Relaxed structures: In3N2

In In3N2, a fraction x of the In atoms was replaced by Hf. Every composition used one cell of 10 atoms with 6 of these sites, and the atoms and the lattice relaxed.

In3N2 (C2/m), relaxed in rVV10 (our DFT code):
{"group": "C2/m", "cell": {"a": 5.971, "b": 3.45, "c": 8.153, "beta": 104.11}, "sites": [["In", "2a", 0, 0, 0], ["In", "4i", 0.2191, 0, 0.6561], ["N", "4i", 0.1097, 0.5, 0.8276]]}

In3N2 (C2/m), relaxed in LDA (SIESTA):
{"group": "C2/m", "cell": {"a": 5.804, "b": 3.353, "c": 7.906, "beta": 104.24}, "sites": [["In", "2a", 0, 0, 0], ["In", "4i", 0.217, 0, 0.6528], ["N", "4i", 0.1087, 0.5, 0.8264]]}

HfIn2N2 (Pm), relaxed in r2SCAN+D3(BJ) (our DFT code):
{"group": "Pm", "cell": {"a": 5.958, "b": 3.273, "c": 8.322, "beta": 104.47}, "sites": [["Hf", "1a", 0.0878, 0, 0.0014], ["Hf", "1a", 0.5153, 0, 0.3133], ["In", "1a", 0.306, 0, 0.6165], ["In", "1b", 0.5837, 0.5, 0.9806], ["In", "1b", 0.7435, 0.5, 0.6134], ["In", "1b", 0.9981, 0.5, 0.3499], ["N", "1a", 0.3477, 0, 0.879], ["N", "1a", 0.7662, 0, 0.1816], ["N", "1b", 0.2681, 0.5, 0.1853], ["N", "1b", 0.8834, 0.5, 0.8789]]}

Hf2InN2 (P2/m), relaxed in r2SCAN+D3(BJ) (our DFT code):
{"group": "P2/m", "cell": {"a": 5.354, "b": 3.204, "c": 9.521, "beta": 90.82}, "sites": [["Hf", "1a", 0, 0, 0], ["Hf", "1e", 0.5, 0.5, 0], ["Hf", "2m", 0.3597, 0, 0.2619], ["In", "2n", 0.2471, 0.5, 0.5551], ["N", "2m", 0.3435, 0, 0.8729], ["N", "2n", 0.1827, 0.5, 0.1387]]}

Hf2InN2 (P2/m), relaxed in SCAN+rVV10 (VASP):
{"group": "P2/m", "cell": {"a": 5.318, "b": 3.19, "c": 9.497, "beta": 90.96}, "sites": [["Hf", "1a", 0, 0, 0], ["Hf", "1e", 0.5, 0.5, 0], ["Hf", "2m", 0.3601, 0, 0.2605], ["In", "2n", 0.2479, 0.5, 0.5552], ["N", "2m", 0.3434, 0, 0.8729], ["N", "2n", 0.1829, 0.5, 0.1389]]}

Hf2InN2 (P2/m), relaxed in HSE06+D3(BJ) (our DFT code):
{"group": "P2/m", "cell": {"a": 5.277, "b": 3.183, "c": 9.326, "beta": 91.44}, "sites": [["Hf", "1a", 0, 0, 0], ["Hf", "1e", 0.5, 0.5, 0], ["Hf", "2m", 0.3397, 0, 0.7318], ["In", "2n", 0.2415, 0.5, 0.433], ["N", "2m", 0.3511, 0, 0.1296], ["N", "2n", 0.1706, 0.5, 0.8579]]}

Hf2InN2 (P2/m), relaxed in LDA (SIESTA):
{"group": "P2/m", "cell": {"a": 5.243, "b": 3.168, "c": 9.3, "beta": 91.1}, "sites": [["Hf", "1a", 0, 0, 0], ["Hf", "1e", 0.5, 0.5, 0], ["Hf", "2m", 0.3396, 0, 0.7352], ["In", "2n", 0.2445, 0.5, 0.4332], ["N", "2m", 0.3501, 0, 0.1301], ["N", "2n", 0.1703, 0.5, 0.8579]]}

Hf5InN4 (Pm), relaxed in r2SCAN+D3(BJ) (our DFT code):
{"group": "Pm", "cell": {"a": 5.505, "b": 3.205, "c": 8.158, "beta": 103.55}, "sites": [["Hf", "1a", 0.2371, 0, 0.6734], ["Hf", "1a", 0.7844, 0, 0.3314], ["Hf", "1a", 0.9953, 0, 0.9987], ["Hf", "1b", 0.272, 0.5, 0.3341], ["Hf", "1b", 0.5031, 0.5, 0.0113], ["In", "1b", 0.7077, 0.5, 0.6158], ["N", "1a", 0.3846, 0, 0.1674], ["N", "1a", 0.6024, 0, 0.8587], ["N", "1b", 0.1224, 0.5, 0.8443], ["N", "1b", 0.8909, 0.5, 0.1648]]}

Hf3N2 (C2/m), relaxed in rVV10 (our DFT code):
{"group": "C2/m", "cell": {"a": 5.611, "b": 3.24, "c": 8.068, "beta": 103.47}, "sites": [["Hf", "2a", 0, 0, 0], ["Hf", "4i", 0.2204, 0, 0.6599], ["N", "4i", 0.1117, 0.5, 0.8355]]}

Hf3N2 (C2/m), relaxed in r2SCAN+D3(BJ) (our DFT code):
{"group": "C2/m", "cell": {"a": 5.541, "b": 3.199, "c": 7.963, "beta": 103.48}, "sites": [["Hf", "2a", 0, 0, 0], ["Hf", "4i", 0.2206, 0, 0.6608], ["N", "4i", 0.1119, 0.5, 0.836]]}

Hf3N2 (C2/m), relaxed in SCAN+rVV10 (VASP):
{"group": "C2/m", "cell": {"a": 5.515, "b": 3.181, "c": 7.921, "beta": 103.53}, "sites": [["Hf", "2a", 0, 0, 0], ["Hf", "4i", 0.2203, 0, 0.6608], ["N", "4i", 0.1113, 0.5, 0.8355]]}

Hf3N2 (C2/m), relaxed in HSE06+D3(BJ) (our DFT code):
{"group": "C2/m", "cell": {"a": 5.505, "b": 3.178, "c": 7.914, "beta": 103.47}, "sites": [["Hf", "2a", 0, 0, 0], ["Hf", "4i", 0.2205, 0, 0.6606], ["N", "4i", 0.1119, 0.5, 0.836]]}

Hf3N2 (C2/m), relaxed in LDA (SIESTA):
{"group": "C2/m", "cell": {"a": 5.479, "b": 3.163, "c": 7.844, "beta": 103.5}, "sites": [["Hf", "2a", 0, 0, 0], ["Hf", "4i", 0.2215, 0, 0.6628], ["N", "4i", 0.111, 0.5, 0.833]]}
